Mg4MnRu3Al4 (Immm)

Mg4MnRu3Al4 was modelled from MgRuGa (Pmmm) by replacing Ga by Al, then replacing 25% of the Ru by Mn in an ordered pattern.

How was it computed?
PBEsol: plane-wave DFT, gave the structure
MACE-MPA-0: machine-learned potential, relaxed for itself

Computing times, on virtual CPUs of a shared AMD EPYC server
Method | k-points | One run
PBEsol | 6×6×6 | 1.8 min on 1 CPU
MACE-MPA-0 | n/a | under 1 s on 1 CPU
PBEsol+DMFT (w2dynamics) | 8×8×8 | not given
One run is the wall time to compute the 12-atom cell from scratch, at fixed geometry with those k-points, plus any analysis of its bands, orbitals and charges, which differs between methods. DMFT's k-points and times are for primitive cells, which can have fewer atoms, and one run covers its bands and all the iterations of its loop.

The formation energy's elemental references include antiferromagnetic fcc Mn. The density of states is a broadened average over interpolated bands, and can be 20% or more from the value at the Fermi level itself. The spins were started parallel, and another order may lie lower.

Where are the atoms?
The crystal is orthorhombic, Immm (No. 71), with a = 5.696 Å, b = 8.230 Å, c = 9.320 Å. Its sites are Mg 8m (0.247, 0, 0.251); Al 8n (0.246, 0.253, 0); Mn 2b (1/2, 0, 0); Ru 2c (0, 0, 1/2), 2a (0, 0, 0), 2d (0, 1/2, 0).

What does the calculation predict?
Property | PBEsol | MACE-MPA-0
Formation energy (eV/atom) | −0.112 | −0.173
Spin moment per atom (μB) | 0.23 | n/a
Volume per atom (Å³) | 18.20 | 18.69
Bulk modulus (GPa) | n/a | 80
Density of states within 0.4 eV of E_F (states/eV per atom) | 0.58 | n/a

It has no band gap in PBEsol, and the states at the Fermi level are mainly Ru d and Mn d. r2SCAN in a DFT program has no result, as its electronic state failed the program's own checks. Dynamical mean-field theory (PBEsol+DMFT in w2dynamics; U = 6 eV and J = 0.76 eV on Mn d; U = 4.7 eV and J = 0.62 eV on Ru d) describes the paramagnet at 600 K. Such results depend on U and J. The paramagnet is a bad metal, in which d electrons of Mn scatter too strongly to form quasiparticles, so it has no mass enhancement. It has unscreened d moments of up to 2.9 μB.

What is known of its stability?
At 0 K, MACE-MPA-0 finds no imaginary vibration at the zone centre. Its PBEsol energy of mixing from MgRuAl and MgMnAl in the Pmmm structure is −5 meV/atom.